Tetragonal WCoAl2 from first principles

WCoAl2 was modelled from RuCoAl2 (P4/mmm; itself made from RuAl by substitution) by replacing Ru by W.

PBEsol: plane-wave DFT (our DFT code), gave the structure
SCAN: meta-GGA DFT (VASP), at the PBEsol geometry
PBE: plane-wave DFT (VASP), relaxed for itself

Computing times, on virtual CPUs of a shared Intel Xeon (Granite Rapids) server
Method | k-points | One run
PBEsol (our DFT code) | 12×12×6 | 18 s on 1 CPU
PBE (VASP) | 12×12×6 | not given
SCAN (VASP) | 12×12×6 | not given
One run is the wall time to compute the 4-atom cell from scratch, at fixed geometry with those k-points, plus any analysis of its bands, orbitals and charges, which differs between methods.

The cell's proportions changed by 29% as it relaxed. The density of states is a broadened average over interpolated bands, and can be 20% or more from the value at the Fermi level itself. The properties listed below are for a state with no moment on Co. The Fermi velocity is from interpolated bands, which at times puts it 10 to 20% too low.

The crystal is tetragonal (P4/mmm). Its primitive cell in extended XYZ format, in Å:
4
Lattice="2.7382 0 0 0 2.7382 0 0 0 7.022" pbc="T T T"
Al 0 0 5.555
Al 0 0 1.467
Co 1.369 1.369 0
W 1.369 1.369 3.511

Property | PBEsol | SCAN | PBE
Formation energy (eV/atom) | −0.253 | n/a | −0.250
Volume per atom (Å³) | 13.16 | n/a | 13.53
Bulk modulus (GPa) | 198 | n/a | n/a
Density of states at E_F (states/eV per atom) | 0.53 | 0.47 | 0.56
Shear modulus (GPa) | 82 | n/a | n/a
Debye temperature from elasticity (K) | 418 | n/a | n/a
Highest phonon at Γ (cm⁻¹) | 376 | n/a | n/a
Mean Fermi velocity (10⁵ m/s) | 4.1 | 4.7 | 4.0

It has no band gap in PBEsol, and the states at the Fermi level are mainly Co d and W d. The machine-learned potential SevenNet-0 has no result, as it relaxes the crystal to another structure.

At 0 K, PBEsol finds no imaginary vibration at the zone centre.